Relaxed structures: AcCd2BiO6

The Cd and Ac atoms of AcCd2BiO6 were arranged in different patterns on the sites that they share. All patterns used one cell of 20 atoms with 6 of these sites, and the atoms and the lattice relaxed.

AcCd2BiO6 (R3), R3 order with 71% unlike pairs, relaxed in HSE06 (VASP):
{"group": "R3", "cell": {"a": 5.835, "c": 15.502}, "sites": [["Ac", "3a", 0, 0, 0.5136], ["Bi", "3a", 0, 0, 0.9999], ["Cd", "3a", 0, 0, 0.2947], ["Cd", "3a", 0, 0, 0.7866], ["O", "9b", 0.0066, 0.3661, 0.733], ["O", "9b", 0.0174, 0.7346, 0.9103]]}

AcCd2BiO6 (R3), R3 order with 71% unlike pairs, relaxed in PBEsol (VASP):
{"group": "R3", "cell": {"a": 5.837, "c": 15.439}, "sites": [["Ac", "3a", 0, 0, 0.5141], ["Bi", "3a", 0, 0, 0.0003], ["Cd", "3a", 0, 0, 0.2952], ["Cd", "3a", 0, 0, 0.7871], ["O", "9b", 0.0008, 0.3618, 0.7336], ["O", "9b", 0.0202, 0.7348, 0.909]]}

AcCd2BiO6 (R3), R3 order with 71% unlike pairs, relaxed in r2SCAN (VASP):
{"group": "R3", "cell": {"a": 5.861, "c": 15.473}, "sites": [["Ac", "3a", 0, 0, 0.5154], ["Bi", "3a", 0, 0, 0.0002], ["Cd", "3a", 0, 0, 0.2957], ["Cd", "3a", 0, 0, 0.7872], ["O", "9b", 0.0031, 0.3627, 0.7329], ["O", "9b", 0.0217, 0.737, 0.9091]]}

AcCd2BiO6 (R3), R3 order with 62% unlike pairs, relaxed in HSE06 (VASP):
{"group": "R3", "cell": {"a": 5.826, "c": 15.179}, "sites": [["Ac", "3a", 0, 0, 0.7756], ["Bi", "3a", 0, 0, 0.9997], ["Cd", "3a", 0, 0, 0.2913], ["Cd", "3a", 0, 0, 0.5132], ["O", "9b", 0.0597, 0.686, 0.5779], ["O", "9b", 0.0773, 0.336, 0.0704]]}

AcCd2BiO6 (R3), R3 order with 62% unlike pairs, relaxed in PBEsol (VASP):
{"group": "R3", "cell": {"a": 5.827, "c": 15.102}, "sites": [["Ac", "3a", 0, 0, 0.7752], ["Bi", "3a", 0, 0, 0.0006], ["Cd", "3a", 0, 0, 0.2912], ["Cd", "3a", 0, 0, 0.5137], ["O", "9b", 0.0565, 0.683, 0.5763], ["O", "9b", 0.0808, 0.3417, 0.0716]]}

AcCd2BiO6 (R3), R3 order with 62% unlike pairs, relaxed in r2SCAN (VASP):
{"group": "R3", "cell": {"a": 5.851, "c": 15.108}, "sites": [["Ac", "3a", 0, 0, 0.7735], ["Bi", "3a", 0, 0, 0.0004], ["Cd", "3a", 0, 0, 0.2903], ["Cd", "3a", 0, 0, 0.5127], ["O", "9b", 0.0584, 0.6865, 0.5776], ["O", "9b", 0.0814, 0.3392, 0.0717]]}

AcCd2BiO6 (R3), R3 order with 50% unlike pairs, relaxed in HSE06 (VASP):
{"group": "R3", "cell": {"a": 5.905, "c": 28.951}, "sites": [["Ac", "3a", 0, 0, 0.6278], ["Ac", "3a", 0, 0, 0.8812], ["Bi", "3a", 0, 0, 0.0042], ["Bi", "3a", 0, 0, 0.4986], ["Cd", "3a", 0, 0, 0.145], ["Cd", "3a", 0, 0, 0.2581], ["Cd", "3a", 0, 0, 0.3883], ["Cd", "3a", 0, 0, 0.7515], ["O", "9b", 0.0054, 0.6329, 0.3678], ["O", "9b", 0.0225, 0.3832, 0.126], ["O", "9b", 0.0478, 0.2852, 0.9544], ["O", "9b", 0.0936, 0.7418, 0.2086]]}

AcCd2BiO6 (R3), R3 order with 50% unlike pairs, relaxed in PBEsol (VASP):
{"group": "R3", "cell": {"a": 5.917, "c": 28.631}, "sites": [["Ac", "3a", 0, 0, 0.1197], ["Ac", "3a", 0, 0, 0.3737], ["Bi", "3a", 0, 0, 0.5018], ["Bi", "3a", 0, 0, 0.995], ["Cd", "3a", 0, 0, 0.2488], ["Cd", "3a", 0, 0, 0.6125], ["Cd", "3a", 0, 0, 0.7402], ["Cd", "3a", 0, 0, 0.8529], ["O", "9b", 0.0167, 0.5896, 0.1235], ["O", "9b", 0.04, 0.6923, 0.9658], ["O", "9b", 0.0432, 0.35, 0.2078], ["O", "9b", 0.0961, 0.3829, 0.7131]]}

AcCd2BiO6 (R3), R3 order with 50% unlike pairs, relaxed in r2SCAN (VASP):
{"group": "R3", "cell": {"a": 5.932, "c": 28.85}, "sites": [["Ac", "3a", 0, 0, 0.6272], ["Ac", "3a", 0, 0, 0.8804], ["Bi", "3a", 0, 0, 0.0048], ["Bi", "3a", 0, 0, 0.4983], ["Cd", "3a", 0, 0, 0.1455], ["Cd", "3a", 0, 0, 0.2586], ["Cd", "3a", 0, 0, 0.3879], ["Cd", "3a", 0, 0, 0.7513], ["O", "9b", 0.0097, 0.6364, 0.3681], ["O", "9b", 0.0191, 0.3804, 0.1256], ["O", "9b", 0.0477, 0.4299, 0.6209], ["O", "9b", 0.0944, 0.7446, 0.209]]}

AcCd2BiO6 (R3), R3 order with 40% unlike pairs, relaxed in HSE06 (VASP):
{"group": "R3", "cell": {"a": 5.931, "c": 29.699}, "sites": [["Ac", "3a", 0, 0, 0.3591], ["Ac", "3a", 0, 0, 0.759], ["Bi", "3a", 0, 0, 0.5011], ["Bi", "3a", 0, 0, 0.9968], ["Cd", "3a", 0, 0, 0.1079], ["Cd", "3a", 0, 0, 0.238], ["Cd", "3a", 0, 0, 0.6076], ["Cd", "3a", 0, 0, 0.8905], ["O", "9b", 0.0068, 0.6184, 0.627], ["O", "9b", 0.0543, 0.3839, 0.212], ["O", "9b", 0.0603, 0.6779, 0.1255], ["O", "9b", 0.0884, 0.3646, 0.7073]]}

AcCd2BiO6 (R3), R3 order with 40% unlike pairs, relaxed in PBEsol (VASP):
{"group": "R3", "cell": {"a": 5.95, "c": 29.03}, "sites": [["Ac", "3a", 0, 0, 0.239], ["Ac", "3a", 0, 0, 0.6332], ["Bi", "3a", 0, 0, 0.0031], ["Bi", "3a", 0, 0, 0.499], ["Cd", "3a", 0, 0, 0.1084], ["Cd", "3a", 0, 0, 0.3892], ["Cd", "3a", 0, 0, 0.7587], ["Cd", "3a", 0, 0, 0.8906], ["O", "9b", 0.0049, 0.2908, 0.4557], ["O", "9b", 0.0197, 0.7419, 0.5463], ["O", "9b", 0.0231, 0.4224, 0.6256], ["O", "9b", 0.0486, 0.714, 0.7069]]}

AcCd2BiO6 (R3), R3 order with 40% unlike pairs, relaxed in r2SCAN (VASP):
{"group": "R3", "cell": {"a": 5.972, "c": 29.163}, "sites": [["Ac", "3a", 0, 0, 0.3664], ["Ac", "3a", 0, 0, 0.7616], ["Bi", "3a", 0, 0, 0.501], ["Bi", "3a", 0, 0, 0.997], ["Cd", "3a", 0, 0, 0.1093], ["Cd", "3a", 0, 0, 0.2408], ["Cd", "3a", 0, 0, 0.6106], ["Cd", "3a", 0, 0, 0.8921], ["O", "9b", 0.0053, 0.6194, 0.6261], ["O", "9b", 0.0488, 0.3775, 0.2106], ["O", "9b", 0.0755, 0.6868, 0.1211], ["O", "9b", 0.0906, 0.3584, 0.7076]]}
